Crystal record: AuCuMn2Sb2 (Cm)

The starting structure is that of CuMnSb (F-43m), with 1/2 of the Cu replaced by Au in one ordered arrangement.

How was it computed?
Structure relaxed by PBE in the program VASP. Relaxed separately: the machine-learned potential MACE-MPA-0.

Computing times, on virtual CPUs of a shared server
Method | k-points | One run
PBE (VASP) | 7×4×4 | 3.4 min on 16 CPUs
MACE-MPA-0 | n/a | under 1 s on 1 CPU
One run is the wall time to compute the 12-atom cell from scratch, at fixed geometry with those k-points, plus any analysis of its bands, orbitals and charges, which differs between methods.

The density of states is a broadened average over interpolated bands, and can be 20% or more from the value at the Fermi level itself. The formation energy's elemental references include antiferromagnetic fcc Mn. Bulk AuCuMn2Sb2 was computed with one antiparallel order, which can lower its symmetry. At its relaxed geometry under PBE, the parallel order ends about 40 meV per magnetic atom higher, and no other order was tried. The k-mesh alone can make changes of about 3% in the density of states, so its trend here is hardly resolved.

Where are the atoms?
The crystal is monoclinic (Cm). Its 12-atom cell in extended XYZ format, in Å:
12
Lattice="0 4.4398 0 -2.4537 0 -7.2373 -7.6747 0 -0.0004" pbc="T T T"
Mn -2.469 0 -1.81
Mn -7.687 0 -5.425
Mn -3.696 2.22 -5.428
Mn -6.46 2.22 -1.806
Cu -1.249 2.22 -0.881
Cu -2.475 0 -4.5
Sb -2.537 0 -7.181
Sb -3.724 2.22 -0.06
Sb -1.31 2.22 -3.563
Sb -4.95 0 -3.679
Au -5.124 0 -0.928
Au -6.35 2.22 -4.547

What does the calculation predict?
Formation energy (eV/atom): PBE gives 0.062, MACE-MPA-0 gives 0.033
Volume per atom (Å³): PBE gives 20.55, MACE-MPA-0 gives 20.82
Bulk modulus (GPa): MACE-MPA-0 gives 63
Density of states within 0.4 eV of E_F (states/eV per atom): PBE gives 0.35

It has no band gap in PBE.

What is known of its stability?
At 0 K, MACE-MPA-0 finds no imaginary vibration in a supercell of 24 atoms. In PBE it is unstable against its elements.